Relaxed structures: ScInAl2N4

The Sc and In atoms of ScInAl2N4 were arranged in different patterns on the sites that they share. All patterns used one cell of 24 atoms with 6 of these sites, and the atoms and the lattice relaxed.

ScInAl2N4 (P1), P1 order with 56% unlike pairs, relaxed in PBE (VASP):
24
Lattice="-3.3003 0.0038 -5.1788 3.2982 5.9417 0.0129 6.5969 0.0024 -5.1765" pbc="T T T"
In 3.328 2.377 -7.762
Al 4.941 5.483 -7.725
N 1.655 3.632 -7.325
N 4.996 3.645 -7.242
N 3.302 0.316 -7.07
N -0.009 0.315 -7.034
Al 6.585 0.463 -5.155
Al 0.005 0.491 -5.1
Al 3.294 0.477 -5.147
In 1.619 3.551 -5.134
Sc 4.931 3.553 -5.116
Sc 8.273 3.541 -5.046
N 6.594 2.34 -4.821
N 3.329 2.319 -4.725
N -0.044 2.307 -4.545
N 4.954 5.615 -4.475
N 8.233 5.624 -4.456
N 1.641 5.624 -4.437
Al 4.94 5.474 -2.564
In 3.263 2.378 -2.546
Al 1.666 5.448 -2.516
Sc 0.019 2.403 -2.421
N 1.615 3.634 -1.969
N 0.01 0.304 -1.887
